Relaxed structures: SnSiO4

Films of SnSiO4 with (100) faces were cut to different thicknesses. Each has the bulk's composition, and bare surfaces. The in-plane lattice was held at the bulk's, and all atoms relaxed.

The (100) surface of SnSiO4 (I-4), 5.3 Å film, relaxed in PBEsol (VASP):
12
Lattice="7.75 0 0 0 5.2602 0 0 0 17.9543" pbc="T T F"
O 2.163 3.255 7.706
O 6.04 4.635 7.706
O 3.416 0.012 8.976
O 0.967 0.32 8.979
Sn 6.68 0.784 8.977
Sn 2.805 1.846 8.977
O 4.842 2.31 8.976
O 7.291 2.618 8.978
Si 5.922 3.569 8.977
Si 2.047 4.321 8.977
O 2.165 3.255 10.248
O 6.038 4.636 10.248

The (100) surface of SnSiO4 (I-4), 7.9 Å film, relaxed in PBEsol (VASP):
18
Lattice="7.75 0 0 0 5.2602 0 0 0 20.5842" pbc="T T F"
O 1.955 3.04 7.538
O 3.259 0.164 7.723
Si 2.132 4.444 8.341
O 0.937 0.299 8.672
Sn 2.95 1.817 8.765
O 4.868 2.028 9.043
O 6.668 3.745 9.6
O 2.56 3.81 9.832
Sn 7.585 0 10.292
Si 5.695 2.63 10.292
O 2.56 1.45 10.753
O 6.668 1.515 10.985
O 4.868 3.232 11.541
Sn 2.95 3.443 11.82
O 0.937 4.961 11.912
Si 2.132 0.816 12.243
O 3.259 5.096 12.861
O 1.955 2.221 13.047

The (100) surface of SnSiO4 (I-4), 10.5 Å film, relaxed in PBEsol (VASP):
24
Lattice="7.75 0 0 0 5.2602 0 0 0 23.2142" pbc="T T F"
O 1.942 2.624 8.051
O 3.555 4.639 8.832
O 4.821 1.826 9.024
Sn 2.93 1.222 9.08
Si 2.186 3.794 9.182
O 6.52 3.959 9.43
O 1.205 5.13 9.379
Si 5.721 2.675 10.057
O 2.38 2.725 10.497
O 6.916 1.758 10.743
Sn 7.317 5.124 10.771
O 4.881 3.357 11.275
O 1.006 4.534 11.94
Sn 3.442 2.767 12.443
O 3.041 0.872 12.471
O 6.255 5.166 12.718
Si 1.846 5.216 13.157
O 5.08 2.76 13.835
O 2.645 3.932 13.784
Si 6.061 4.097 14.032
Sn 6.805 1.408 14.134
O 0.946 0.804 14.19
O 7.43 3.251 14.382
O 5.817 0.006 15.163
